Relaxed structures: ZrSe3

In ZrSe3, a fraction x of the Zr atoms was replaced by Ti. Every composition used one cell of 16 atoms with 4 of these sites, and the atoms and the lattice relaxed.

ZrSe3 (P21/m), relaxed in rev-vdW-DF2 (Quantum ESPRESSO):
{"group": "P2_1/m", "cell": {"a": 5.426, "b": 3.75, "c": 9.489, "beta": 97.36}, "sites": [["Se", "2e", 0.048, 0.25, 0.8264], ["Se", "2e", 0.2629, 0.75, 0.5552], ["Se", "2e", 0.3908, 0.75, 0.1663], ["Zr", "2e", 0.2149, 0.25, 0.3423]]}

Zr3TiSe12 (Cm), relaxed in rev-vdW-DF2 (Quantum ESPRESSO):
{"group": "Cm", "cell": {"a": 10.782, "b": 7.402, "c": 10.254, "beta": 114.21}, "sites": [["Se", "2a", 0.0096, 0, 0.1658], ["Se", "2a", 0.0109, 0.5, 0.1632], ["Se", "2a", 0.2344, 0, 0.1708], ["Se", "2a", 0.238, 0.5, 0.1744], ["Se", "2a", 0.2692, 0.5, 0.558], ["Se", "2a", 0.2747, 0, 0.5579], ["Se", "4b", 0.0142, 0.2602, 0.8233], ["Se", "4b", 0.2367, 0.2597, 0.8301], ["Se", "4b", 0.4804, 0.2422, 0.4497], ["Ti", "2a", 0.062, 0.5, 0.659], ["Zr", "2a", 0.062, 0, 0.6591], ["Zr", "4b", 0.1884, 0.2499, 0.3428]]}

Zr3TiSe12 (Cm), relaxed in r2SCAN+D3(BJ) (VASP):
{"group": "Cm", "cell": {"a": 10.794, "b": 7.423, "c": 10.222, "beta": 114.07}, "sites": [["Se", "2a", 0.0132, 0, 0.1663], ["Se", "2a", 0.0149, 0.5, 0.1638], ["Se", "2a", 0.2325, 0, 0.1705], ["Se", "2a", 0.2365, 0.5, 0.1744], ["Se", "2a", 0.2691, 0.5, 0.5571], ["Se", "2a", 0.2737, 0, 0.557], ["Se", "4b", 0.0154, 0.2603, 0.8233], ["Se", "4b", 0.2332, 0.2598, 0.8294], ["Se", "4b", 0.4809, 0.242, 0.4506], ["Ti", "2a", 0.061, 0.5, 0.6575], ["Zr", "2a", 0.061, 0, 0.6579], ["Zr", "4b", 0.1895, 0.2499, 0.3444]]}

ZrTiSe6 (P-1), relaxed in HSE06+D3 (VASP):
{"group": "P-1", "cell": {"a": 6.445, "b": 6.476, "c": 10.186, "alpha": 96.12, "beta": 107.33, "gamma": 111.25}, "sites": [["Se", "2i", 0.0365, 0.781, 0.5505], ["Se", "2i", 0.0753, 0.4704, 0.8207], ["Se", "2i", 0.1827, 0.2257, 0.1842], ["Se", "2i", 0.2955, 0.2567, 0.8203], ["Se", "2i", 0.3983, 0.0095, 0.1754], ["Se", "2i", 0.474, 0.7421, 0.4494], ["Ti", "2i", 0.1564, 0.9404, 0.3469], ["Zr", "2i", 0.3437, 0.5597, 0.6534]]}

ZrTiSe6 (P-1), relaxed in rev-vdW-DF2 (Quantum ESPRESSO):
{"group": "P-1", "cell": {"a": 6.464, "b": 6.497, "c": 10.047, "alpha": 96.39, "beta": 107.32, "gamma": 111.46}, "sites": [["Se", "2i", 0.0374, 0.7814, 0.553], ["Se", "2i", 0.0785, 0.4787, 0.8297], ["Se", "2i", 0.1782, 0.2259, 0.1775], ["Se", "2i", 0.3024, 0.2582, 0.8266], ["Se", "2i", 0.3981, 0.0032, 0.1669], ["Se", "2i", 0.4721, 0.7403, 0.4468], ["Ti", "2i", 0.1539, 0.9377, 0.3417], ["Zr", "2i", 0.3461, 0.5624, 0.6585]]}

ZrTi3Se12 (Cm), relaxed in rev-vdW-DF2 (Quantum ESPRESSO):
{"group": "Cm", "cell": {"a": 10.622, "b": 7.153, "c": 10.155, "beta": 114.49}, "sites": [["Se", "2a", 0.0098, 0, 0.1731], ["Se", "2a", 0.0105, 0.5, 0.1696], ["Se", "2a", 0.2329, 0, 0.1756], ["Se", "2a", 0.2365, 0.5, 0.1795], ["Se", "2a", 0.2655, 0.5, 0.5481], ["Se", "2a", 0.2719, 0, 0.548], ["Se", "4b", 0.0129, 0.2589, 0.827], ["Se", "4b", 0.2454, 0.2589, 0.8315], ["Se", "4b", 0.4782, 0.2422, 0.4441], ["Ti", "2a", 0.0636, 0.5, 0.6608], ["Ti", "4b", 0.1863, 0.2499, 0.3399], ["Zr", "2a", 0.0636, 0, 0.6603]]}

ZrTi3Se12 (Cm), relaxed in r2SCAN+D3(BJ) (VASP):
{"group": "Cm", "cell": {"a": 10.676, "b": 7.213, "c": 10.087, "beta": 114.02}, "sites": [["Se", "2a", 0.0168, 0, 0.1743], ["Se", "2a", 0.018, 0.5, 0.171], ["Se", "2a", 0.2346, 0, 0.1771], ["Se", "2a", 0.2386, 0.5, 0.1815], ["Se", "2a", 0.2652, 0.5, 0.5472], ["Se", "2a", 0.2709, 0, 0.547], ["Se", "4b", 0.0133, 0.2598, 0.8244], ["Se", "4b", 0.2353, 0.2594, 0.8333], ["Se", "4b", 0.4798, 0.2421, 0.4452], ["Ti", "2a", 0.0602, 0.5, 0.655], ["Ti", "4b", 0.1892, 0.25, 0.3427], ["Zr", "2a", 0.0605, 0, 0.6557]]}

TiSe3 (P21/m), relaxed in HSE06+D3 (VASP):
{"group": "P2_1/m", "cell": {"a": 5.272, "b": 3.53, "c": 9.379, "beta": 97.64}, "sites": [["Se", "2e", 0.0457, 0.25, 0.8152], ["Se", "2e", 0.2624, 0.75, 0.5484], ["Se", "2e", 0.3889, 0.75, 0.1784], ["Ti", "2e", 0.2146, 0.25, 0.3467]]}
